Crystal record: In3Al2GaSb6 (P31m)

In3Al2GaSb6 was modelled from InGaSb2 (P3m1; itself made from GaSb by substitution) by replacing 66.7% of the Ga by Al in an ordered pattern.

VASP relaxed the cell in r2SCAN, with PBE PAW potentials (Al, Ga_d, In_d, Sb), a 450 eV cutoff, Gaussian smearing of 0.02 eV. That geometry also served for the hybrid PBEsol0 (VASP). A copy was also relaxed with PBEsol (VASP).

Computing times, on virtual CPUs of a shared Intel Xeon server
Method | k-points | One run
r2SCAN (VASP) | 3×4×4 | 5 min on 1 CPU
PBEsol (VASP) | 3×4×4 | 2.1 min on 1 CPU
mBJ (VASP) | 3×4×4 | 3.7 min on 1 CPU
PBEsol0 (VASP) | 2×2×2 | 4.3 min on 2 CPUs
One run is the wall time to compute the 12-atom cell from scratch, at fixed geometry with those k-points, plus any analysis of its bands, orbitals and charges, which differs between methods.

Spin-orbit coupling is left out of the properties listed below, though the crystal holds Sb.

Method | Band gap (eV) | Formation energy (eV/atom) | Volume per atom (Å³) | Bulk modulus (GPa)
r2SCAN | 0.48 | −0.216 | 32.18 | 49
PBEsol0 | 1.40 | n/a | n/a | n/a
PBEsol | 0.10 | −0.066 | 31.73 | 47

In r2SCAN the gap is direct in this ordered cell; the valence edge is mainly Sb p; the conduction edge is mainly Sb s and Al s.

At 0 K, PBEsol finds no imaginary vibration at the zone centre.

The crystal is trigonal (P31m). Its primitive cell in extended XYZ format, in Å:
12
Lattice="0 0 7.4051 6.7199 -3.8797 0 6.7199 3.8797 0" pbc="T T T"
Al 0 0 3.7
Al 4.48 0 3.7
Ga 8.96 0 3.702
In 6.722 1.292 0.021
In 11.197 1.292 0.021
In 8.96 -2.584 0.021
Sb 0 0 6.378
Sb 4.48 0 6.378
Sb 8.96 0 6.371
Sb 6.729 1.288 2.86
Sb 11.19 1.288 2.86
Sb 8.96 -2.575 2.86